Relaxed structures: CdAs2

In CdAs2, one Cd atom in 8 was replaced by Mg, W or Bi. All runs used one cell of 24 atoms, in which the atoms and the lattice relaxed.

CdAs2 (I4122), relaxed in HSE12s:
{"group": "I4_122", "cell": {"a": 8.059, "c": 4.708}, "sites": [["As", "8f", 0.0637, 0.25, 0.625], ["Cd", "4a", 0, 0, 0]]}

Mg substituting for Cd in CdAs2 (I4122), 1 in 8, relaxed in r2SCAN:
{"group": "I222", "cell": {"a": 9.39, "b": 11.352, "c": 11.387}, "sites": [["As", "8k", 0.0625, 0.1574, 0.5939], ["As", "8k", 0.0626, 0.3441, 0.9061], ["As", "8k", 0.1856, 0.1544, 0.9063], ["As", "8k", 0.1893, 0.3456, 0.5945], ["Cd", "2b", 0, 0.5, 0.5], ["Cd", "4f", 0.2487, 0, 0.5], ["Cd", "8k", 0.126, 0.2544, 0.2514], ["Mg", "2a", 0, 0, 0]]}

Mg substituting for Cd in CdAs2 (I4122), 1 in 8, relaxed in PBEsol:
{"group": "I222", "cell": {"a": 9.316, "b": 11.217, "c": 11.242}, "sites": [["As", "8k", 0.0625, 0.1556, 0.5956], ["As", "8k", 0.0626, 0.346, 0.9044], ["As", "8k", 0.1865, 0.1534, 0.904], ["As", "8k", 0.1893, 0.3472, 0.5959], ["Cd", "2b", 0, 0.5, 0.5], ["Cd", "4f", 0.2486, 0, 0.5], ["Cd", "8k", 0.1255, 0.2537, 0.2508], ["Mg", "2a", 0, 0, 0]]}

Mg substituting for Cd in CdAs2 (I4122), 1 in 8, relaxed in r2SCAN+rVV10:
{"group": "I222", "cell": {"a": 9.357, "b": 11.258, "c": 11.288}, "sites": [["As", "8k", 0.0623, 0.1566, 0.5948], ["As", "8k", 0.0627, 0.3451, 0.9052], ["As", "8k", 0.1856, 0.1537, 0.9055], ["As", "8k", 0.1893, 0.3463, 0.5954], ["Cd", "2b", 0, 0.5, 0.5], ["Cd", "4f", 0.2484, 0, 0.5], ["Cd", "8k", 0.126, 0.2549, 0.2514], ["Mg", "2a", 0, 0, 0]]}

Mg substituting for Cd in CdAs2 (I4122), 1 in 8, relaxed in HSE12s:
{"group": "I222", "cell": {"a": 9.391, "b": 11.359, "c": 11.394}, "sites": [["As", "8k", 0.0625, 0.3433, 0.9068], ["As", "8k", 0.0625, 0.158, 0.5932], ["As", "8k", 0.1857, 0.1552, 0.9069], ["As", "8k", 0.1892, 0.3447, 0.5935], ["Cd", "2b", 0, 0.5, 0.5], ["Cd", "4f", 0.249, 0, 0.5], ["Cd", "8k", 0.1259, 0.2538, 0.2512], ["Mg", "2a", 0, 0, 0]]}

W substituting for Cd in CdAs2 (I4122), 1 in 8, spin-polarized, relaxed in r2SCAN:
{"group": "I222", "cell": {"a": 9.163, "b": 11.405, "c": 11.416}, "sites": [["As", "8k", 0.0626, 0.4059, 0.1678], ["As", "8k", 0.0636, 0.0929, 0.3519], ["As", "8k", 0.1682, 0.0895, 0.1508], ["As", "8k", 0.1995, 0.4017, 0.3544], ["Cd", "2b", 0, 0.5, 0.5], ["Cd", "4f", 0.2369, 0.5, 0], ["Cd", "8k", 0.1283, 0.2525, 0.732], ["W", "2a", 0, 0, 0]]}

W substituting for Cd in CdAs2 (I4122), 1 in 8, spin-polarized, relaxed in PBEsol:
{"group": "I222", "cell": {"a": 9.01, "b": 11.24, "c": 11.305}, "sites": [["As", "8k", 0.0642, 0.1752, 0.5952], ["As", "8k", 0.0648, 0.3594, 0.9059], ["As", "8k", 0.1632, 0.1518, 0.9054], ["As", "8k", 0.2114, 0.3645, 0.5993], ["Cd", "2b", 0, 0.5, 0.5], ["Cd", "4f", 0.2243, 0, 0.5], ["Cd", "8k", 0.1284, 0.2751, 0.2514], ["W", "2a", 0, 0, 0]]}

W substituting for Cd in CdAs2 (I4122), 1 in 8, spin-polarized, relaxed in r2SCAN+rVV10:
{"group": "I222", "cell": {"a": 9.119, "b": 11.295, "c": 11.337}, "sites": [["As", "8k", 0.062, 0.4047, 0.1683], ["As", "8k", 0.0643, 0.0936, 0.3541], ["As", "8k", 0.1675, 0.0905, 0.1514], ["As", "8k", 0.2012, 0.4004, 0.3561], ["Cd", "2b", 0, 0.5, 0.5], ["Cd", "4f", 0.2336, 0.5, 0], ["Cd", "8k", 0.1286, 0.2523, 0.7283], ["W", "2a", 0, 0, 0]]}

W substituting for Cd in CdAs2 (I4122), 1 in 8, spin-polarized, relaxed in HSE12s:
{"group": "I222", "cell": {"a": 9.157, "b": 11.393, "c": 11.443}, "sites": [["As", "8k", 0.0626, 0.4065, 0.1686], ["As", "8k", 0.0633, 0.0925, 0.3517], ["As", "8k", 0.1675, 0.0883, 0.1538], ["As", "8k", 0.1995, 0.4025, 0.3529], ["Cd", "2b", 0, 0.5, 0.5], ["Cd", "4f", 0.2368, 0.5, 0], ["Cd", "8k", 0.129, 0.2531, 0.7313], ["W", "2a", 0, 0, 0]]}

Bi substituting for Cd in CdAs2 (I4122), 1 in 8, spin-polarized, relaxed in r2SCAN:
{"group": "I222", "cell": {"a": 9.679, "b": 11.335, "c": 11.474}, "sites": [["As", "8k", 0.0609, 0.094, 0.3433], ["As", "8k", 0.0616, 0.4056, 0.1501], ["As", "8k", 0.18, 0.4062, 0.3391], ["As", "8k", 0.2016, 0.095, 0.1651], ["Bi", "2a", 0, 0, 0], ["Cd", "2b", 0, 0.5, 0.5], ["Cd", "4f", 0.2465, 0, 0.5], ["Cd", "8k", 0.1205, 0.2454, 0.763]]}

Bi substituting for Cd in CdAs2 (I4122), 1 in 8, spin-polarized, relaxed in PBEsol:
{"group": "I222", "cell": {"a": 9.665, "b": 11.17, "c": 11.209}, "sites": [["As", "8k", 0.0599, 0.0962, 0.3434], ["As", "8k", 0.063, 0.4046, 0.1473], ["As", "8k", 0.1803, 0.4053, 0.3419], ["As", "8k", 0.2031, 0.0991, 0.1619], ["Bi", "2a", 0, 0, 0], ["Cd", "2b", 0, 0.5, 0.5], ["Cd", "4f", 0.2432, 0, 0.5], ["Cd", "8k", 0.1196, 0.2451, 0.7666]]}

Bi substituting for Cd in CdAs2 (I4122), 1 in 8, spin-polarized, relaxed in r2SCAN+rVV10:
{"group": "I222", "cell": {"a": 9.676, "b": 11.219, "c": 11.324}, "sites": [["As", "8k", 0.0605, 0.0951, 0.343], ["As", "8k", 0.062, 0.4047, 0.1484], ["As", "8k", 0.1792, 0.4055, 0.3401], ["As", "8k", 0.2031, 0.0965, 0.1636], ["Bi", "2a", 0, 0, 0], ["Cd", "2b", 0, 0.5, 0.5], ["Cd", "4f", 0.2448, 0, 0.5], ["Cd", "8k", 0.1205, 0.2451, 0.7656]]}
